Relaxed structures: Sr3Ag11

In Sr3Ag11, one Sr atom in 6 (16-fold site) was replaced by K, Ca or Y. All runs used one cell of 28 atoms, in which the atoms and the lattice relaxed.

Sr3Ag11 (C2/m), relaxed in PBEsol:
{"group": "C2/m", "cell": {"a": 14.398, "b": 9.767, "c": 4.595, "beta": 108.49}, "sites": [["Ag", "2b", 0, 0.5, 0], ["Ag", "4h", 0, 0.2931, 0.5], ["Ag", "8j", 0.1218, 0.2781, 0.1217], ["Ag", "8j", 0.1771, 0.1435, 0.6766], ["Sr", "2a", 0, 0, 0], ["Sr", "4i", 0.1915, 0.5, 0.6919]]}

K substituting for Sr (16-fold site) in Sr3Ag11 (C2/m), 1 in 6, relaxed in PBEsol:
28
Lattice="2.2926 4.9146 -6.7812 2.2926 -4.9146 -6.7812 -9.2039 0 -0.0114" pbc="T T T"
Sr -4.617 0 -13.556
Sr -0.018 0 -13.562
Ag -2.313 -1.411 -11.167
Ag 2.28 -1.413 -11.17
Ag -2.313 1.411 -11.167
Ag 2.28 1.413 -11.17
K -4.619 0 -9.381
Sr -0.014 0 -9.378
Ag -2.312 -2.195 -8.43
Ag 2.295 -2.203 -8.424
Ag -2.312 2.195 -8.43
Ag 2.295 2.203 -8.424
Ag -4.609 -2.057 -6.79
Ag -0.009 -2.031 -6.786
Ag -2.28 0 -6.78
Ag 2.257 0 -6.791
Ag -0.009 2.031 -6.786
Ag -4.609 2.057 -6.79
Ag -6.909 -2.168 -5.15
Ag -6.909 2.168 -5.15
Ag -2.311 -2.184 -5.139
Ag -2.311 2.184 -5.139
Sr -4.598 0 -4.206
Sr -0.008 0 -4.188
Ag -6.9 -1.399 -2.416
Ag -2.303 -1.404 -2.403
Ag -6.9 1.399 -2.416
Ag -2.303 1.404 -2.403

K substituting for Sr (16-fold site) in Sr3Ag11 (C2/m), 1 in 6, relaxed in r2SCAN:
28
Lattice="2.3195 4.9756 -6.8665 2.3195 -4.9756 -6.8665 -9.3135 0 -0.0121" pbc="T T T"
Sr -4.672 0 -13.727
Sr -0.02 0 -13.733
Ag -2.342 -1.417 -11.333
Ag 2.308 -1.419 -11.339
Ag -2.342 1.417 -11.333
Ag 2.308 1.419 -11.339
K -4.675 0 -9.507
Sr -0.013 0 -9.511
Ag -2.34 -2.213 -8.552
Ag -2.34 2.213 -8.552
Ag 2.322 -2.221 -8.548
Ag 2.322 2.221 -8.548
Ag -4.665 -2.084 -6.876
Ag -0.009 -2.052 -6.873
Ag -2.305 0 -6.862
Ag 2.28 0 -6.878
Ag -4.665 2.084 -6.876
Ag -0.009 2.052 -6.873
Ag -6.991 -2.185 -5.202
Ag -2.339 -2.202 -5.186
Ag -6.991 2.185 -5.202
Ag -2.339 2.202 -5.186
Sr -4.652 0 -4.245
Sr -0.009 0 -4.226
Ag -6.983 -1.408 -2.424
Ag -2.331 -1.411 -2.406
Ag -6.983 1.408 -2.424
Ag -2.331 1.411 -2.406

K substituting for Sr (16-fold site) in Sr3Ag11 (C2/m), 1 in 6, relaxed in HSE06:
28
Lattice="2.3485 5.0245 -6.96 2.3485 -5.0245 -6.96 -9.4394 0 -0.0154" pbc="T T T"
Sr -4.742 0 -13.918
Sr -0.026 0 -13.92
Ag -2.379 -1.453 -11.452
Ag 2.333 -1.453 -11.468
Ag -2.379 1.453 -11.452
Ag 2.333 1.453 -11.468
K -4.743 0 -9.61
Sr -0.016 0 -9.623
Ag 2.351 -2.256 -8.642
Ag -2.372 -2.244 -8.641
Ag -2.372 2.244 -8.641
Ag 2.351 2.256 -8.642
Ag -4.731 -2.162 -6.97
Ag -0.01 -2.106 -6.968
Ag -2.317 0 -6.953
Ag 2.284 0 -6.975
Ag -0.01 2.106 -6.968
Ag -4.731 2.162 -6.97
Ag -7.087 -2.21 -5.301
Ag -2.374 -2.231 -5.282
Ag -7.087 2.21 -5.301
Ag -2.374 2.231 -5.282
Sr -4.715 0 -4.335
Sr -0.011 0 -4.303
Ag -7.072 -1.435 -2.493
Ag -2.363 -1.442 -2.473
Ag -7.072 1.435 -2.493
Ag -2.363 1.442 -2.473

K substituting for Sr (16-fold site) in Sr3Ag11 (C2/m), 1 in 6, relaxed in HSE12s:
28
Lattice="2.3576 5.0391 -6.9882 2.3576 -5.0391 -6.9882 -9.4773 0 -0.0159" pbc="T T T"
Sr -4.762 0 -13.976
Sr -0.025 0 -13.976
Ag -2.389 -1.459 -11.499
Ag 2.342 -1.459 -11.515
Ag -2.389 1.459 -11.499
Ag 2.342 1.459 -11.515
Sr -0.017 0 -9.661
K -4.763 0 -9.647
Ag -2.382 -2.251 -8.677
Ag 2.359 -2.262 -8.679
Ag -2.382 2.251 -8.677
Ag 2.359 2.262 -8.679
Ag -4.75 -2.174 -6.998
Ag -0.011 -2.117 -6.997
Ag -2.322 0 -6.981
Ag 2.289 0 -7.003
Ag -0.011 2.117 -6.997
Ag -4.75 2.174 -6.998
Ag -7.115 -2.215 -5.322
Ag -2.383 -2.237 -5.302
Ag -7.115 2.215 -5.322
Ag -2.383 2.237 -5.302
Sr -4.734 0 -4.353
Sr -0.01 0 -4.321
Ag -7.101 -1.439 -2.503
Ag -2.373 -1.448 -2.484
Ag -7.101 1.439 -2.503
Ag -2.373 1.448 -2.484

Ca substituting for Sr (16-fold site) in Sr3Ag11 (C2/m), 1 in 6, relaxed in PBEsol:
28
Lattice="2.2807 4.866 -6.8135 2.2807 -4.866 -6.8135 -9.1503 0 -0.0093" pbc="T T T"
Sr -4.588 0 -13.631
Ag -2.337 -1.385 -11.221
Ag 2.312 -1.387 -11.193
Ag -2.337 1.385 -11.221
Ag 2.312 1.387 -11.193
Ca -4.584 0 -9.426
Sr -0.012 0 -9.437
Ag -2.308 -2.125 -8.501
Ag 2.29 -2.139 -8.481
Ag -2.308 2.125 -8.501
Ag 2.29 2.139 -8.481
Ag -4.571 -1.974 -6.832
Ag -0.019 -2.015 -6.809
Ag -6.837 0 -6.834
Ag -2.314 0 -6.8
Ag -4.571 1.974 -6.832
Ag -0.019 2.015 -6.809
Ag -6.869 -2.147 -5.174
Ag -6.869 2.147 -5.174
Ag -2.294 -2.185 -5.136
Ag -2.294 2.185 -5.136
Sr -4.571 0 -4.203
Sr -0.011 0 -4.207
Ag -6.865 -1.406 -2.43
Ag -2.288 -1.396 -2.398
Ag -6.865 1.406 -2.43
Ag -2.288 1.396 -2.398
Sr -4.579 0 -0.026

Ca substituting for Sr (16-fold site) in Sr3Ag11 (C2/m), 1 in 6, relaxed in r2SCAN:
28
Lattice="2.3014 4.9307 -6.8938 2.3014 -4.9307 -6.8938 -9.2502 0 -0.0151" pbc="T T T"
Sr -4.647 0 -13.796
Ag -2.372 -1.393 -11.386
Ag 2.33 -1.394 -11.354
Ag -2.372 1.393 -11.386
Ag 2.33 1.394 -11.354
Ca -4.641 0 -9.565
Sr -0.019 0 -9.567
Ag 2.313 -2.153 -8.601
Ag -2.342 -2.143 -8.623
Ag -2.342 2.143 -8.623
Ag 2.313 2.153 -8.601
Ag -4.626 -1.991 -6.918
Ag -0.023 -2.037 -6.89
Ag -6.911 0 -6.919
Ag -2.346 0 -6.887
Ag -4.626 1.991 -6.918
Ag -0.023 2.037 -6.89
Ag -6.947 -2.166 -5.221
Ag -2.322 -2.205 -5.184
Ag -6.947 2.166 -5.221
Ag -2.322 2.205 -5.184
Sr -4.622 0 -4.239
Sr -0.014 0 -4.241
Ag -6.942 -1.41 -2.43
Ag -2.313 -1.405 -2.398
Ag -6.942 1.41 -2.43
Ag -2.313 1.405 -2.398
Sr -4.629 0 -0.027

Ca substituting for Sr (16-fold site) in Sr3Ag11 (C2/m), 1 in 6, relaxed in HSE06:
28
Lattice="2.33 4.9699 -6.9915 2.33 -4.9699 -6.9915 -9.3707 0 -0.0171" pbc="T T T"
Sr -4.71 0 -13.994
Ag -2.408 -1.417 -11.521
Ag 2.359 -1.419 -11.486
Ag -2.408 1.417 -11.521
Ag 2.359 1.419 -11.486
Ca -4.703 0 -9.676
Sr -0.021 0 -9.681
Ag -2.372 -2.165 -8.727
Ag 2.341 -2.176 -8.701
Ag -2.372 2.165 -8.727
Ag 2.341 2.176 -8.701
Ag -0.027 -2.091 -6.988
Ag -4.686 -2.041 -7.016
Ag -6.992 0 -7.021
Ag -2.384 0 -6.982
Ag -4.686 2.041 -7.016
Ag -0.027 2.091 -6.988
Ag -7.04 -2.189 -5.32
Ag -2.354 -2.228 -5.273
Ag -7.04 2.189 -5.32
Ag -2.354 2.228 -5.273
Sr -4.684 0 -4.322
Sr -0.014 0 -4.326
Ag -7.032 -1.44 -2.5
Ag -2.342 -1.429 -2.461
Ag -7.032 1.44 -2.5
Ag -2.342 1.429 -2.461
Sr -4.691 0 -0.031

Ca substituting for Sr (16-fold site) in Sr3Ag11 (C2/m), 1 in 6, relaxed in HSE12s:
28
Lattice="2.3387 4.9823 -7.014 2.3387 -4.9823 -7.014 -9.408 0 -0.018" pbc="T T T"
Sr -4.73 0 -14.039
Ag -2.418 -1.422 -11.561
Ag -2.418 1.422 -11.561
Ag 2.367 -1.423 -11.526
Ag 2.367 1.423 -11.526
Ca -4.723 0 -9.709
Sr -0.022 0 -9.714
Ag -2.382 -2.17 -8.758
Ag -2.382 2.17 -8.758
Ag 2.349 -2.181 -8.732
Ag 2.349 2.181 -8.732
Ag -0.027 -2.096 -7.011
Ag -4.705 -2.048 -7.04
Ag -7.021 0 -7.044
Ag -2.394 0 -7.005
Ag -4.705 2.048 -7.04
Ag -0.027 2.096 -7.011
Ag -7.068 -2.193 -5.335
Ag -2.364 -2.233 -5.288
Ag -7.068 2.193 -5.335
Ag -2.364 2.233 -5.288
Sr -4.703 0 -4.336
Sr -0.014 0 -4.339
Ag -7.06 -1.445 -2.507
Ag -2.352 -1.434 -2.467
Ag -7.06 1.445 -2.507
Ag -2.352 1.434 -2.467
Sr -4.71 0 -0.031

Y substituting for Sr (16-fold site) in Sr3Ag11 (C2/m), 1 in 6, relaxed in PBEsol:
28
Lattice="2.2871 4.8372 -6.8317 2.2871 -4.8372 -6.8317 -9.1368 0 0.0039" pbc="T T T"
Ag -2.332 -1.374 -11.237
Ag 2.35 -1.376 -11.204
Ag -2.332 1.374 -11.237
Ag 2.35 1.376 -11.204
Sr 0.007 0 -9.466
Y -4.56 0 -9.444
Ag -2.298 -2.089 -8.528
Ag 2.299 -2.109 -8.509
Ag -2.298 2.089 -8.528
Ag 2.299 2.109 -8.509
Ag -0.014 -2.005 -6.82
Ag -4.551 -1.925 -6.848
Ag -6.811 0 -6.836
Ag -2.306 0 -6.802
Ag -4.551 1.925 -6.848
Ag -0.014 2.005 -6.82
Ag -6.848 -2.142 -5.18
Ag -6.848 2.142 -5.18
Ag -2.28 -2.188 -5.135
Ag -2.28 2.188 -5.135
Sr -4.565 0 -4.195
Sr -0.004 0 -4.212
Ag -6.855 -1.414 -2.433
Ag -2.286 -1.397 -2.398
Ag -6.855 1.414 -2.433
Ag -2.286 1.397 -2.398
Sr -9.13 0 0.004
Sr -4.587 0 -0.035

Y substituting for Sr (16-fold site) in Sr3Ag11 (C2/m), 1 in 6, relaxed in r2SCAN:
28
Lattice="2.3102 4.9015 -6.9164 2.3102 -4.9015 -6.9164 -9.233 0 0.0026" pbc="T T T"
Ag -2.359 -1.384 -11.406
Ag 2.373 -1.384 -11.369
Ag -2.359 1.384 -11.406
Ag 2.373 1.384 -11.369
Y -4.609 0 -9.59
Sr 0.004 0 -9.599
Ag -2.327 -2.106 -8.655
Ag -2.327 2.106 -8.655
Ag 2.325 -2.119 -8.634
Ag 2.325 2.119 -8.634
Ag -0.015 -2.029 -6.904
Ag -4.601 -1.942 -6.935
Ag -6.883 0 -6.916
Ag -2.332 0 -6.893
Ag -4.601 1.942 -6.935
Ag -0.015 2.029 -6.904
Ag -6.921 -2.163 -5.224
Ag -2.305 -2.208 -5.185
Ag -6.921 2.163 -5.224
Ag -2.305 2.208 -5.185
Sr -4.613 0 -4.232
Sr -0.005 0 -4.249
Ag -6.929 -1.416 -2.43
Ag -2.308 -1.407 -2.398
Ag -6.929 1.416 -2.43
Ag -2.308 1.407 -2.398
Sr -9.227 0 0.004
Sr -4.633 0 -0.035

Y substituting for Sr (16-fold site) in Sr3Ag11 (C2/m), 1 in 6, relaxed in HSE06:
28
Lattice="2.3407 4.9315 -7.0106 2.3407 -4.9315 -7.0106 -9.3517 0 0.0038" pbc="T T T"
Sr -4.665 0 -14.013
Ag -2.394 -1.403 -11.532
Ag 2.413 -1.405 -11.492
Ag -2.394 1.403 -11.532
Ag 2.413 1.405 -11.492
Y -4.667 0 -9.698
Sr 0.007 0 -9.712
Ag -2.357 -2.119 -8.757
Ag -2.357 2.119 -8.757
Ag 2.357 -2.137 -8.732
Ag 2.357 2.137 -8.732
Ag -0.018 -2.074 -6.996
Ag -4.656 -1.977 -7.031
Ag -6.951 0 -7.012
Ag -2.375 0 -6.982
Ag -4.656 1.977 -7.031
Ag -0.018 2.074 -6.996
Ag -7.009 -2.183 -5.317
Ag -2.333 -2.23 -5.264
Ag -7.009 2.183 -5.317
Ag -2.333 2.23 -5.264
Sr -4.673 0 -4.305
Sr -0.003 0 -4.327
Ag -7.019 -1.451 -2.498
Ag -2.338 -1.429 -2.455
Ag -2.338 1.429 -2.455
Ag -7.019 1.451 -2.498
Sr -4.699 0 -0.042

Y substituting for Sr (16-fold site) in Sr3Ag11 (C2/m), 1 in 6, relaxed in HSE12s:
28
Lattice="2.3485 4.9423 -7.0307 2.3485 -4.9423 -7.0307 -9.3873 0 0.0022" pbc="T T T"
Sr -4.686 0 -14.053
Ag -2.403 -1.407 -11.57
Ag -2.403 1.407 -11.57
Ag 2.418 -1.408 -11.528
Ag 2.418 1.408 -11.528
Y -4.687 0 -9.73
Sr 0.005 0 -9.742
Ag -2.368 -2.122 -8.787
Ag 2.365 -2.14 -8.76
Ag -2.368 2.122 -8.787
Ag 2.365 2.14 -8.76
Ag -4.676 -1.981 -7.053
Ag -4.676 1.981 -7.053
Ag -0.019 -2.076 -7.016
Ag -6.977 0 -7.032
Ag -2.388 0 -7.003
Ag -0.019 2.076 -7.016
Ag -7.037 -2.188 -5.328
Ag -2.343 -2.234 -5.277
Ag -7.037 2.188 -5.328
Ag -2.343 2.234 -5.277
Sr -4.69 0 -4.317
Sr -0.004 0 -4.338
Ag -7.046 -1.455 -2.504
Ag -2.347 -1.433 -2.46
Ag -2.347 1.433 -2.46
Ag -7.046 1.455 -2.504
Sr -4.716 0 -0.042
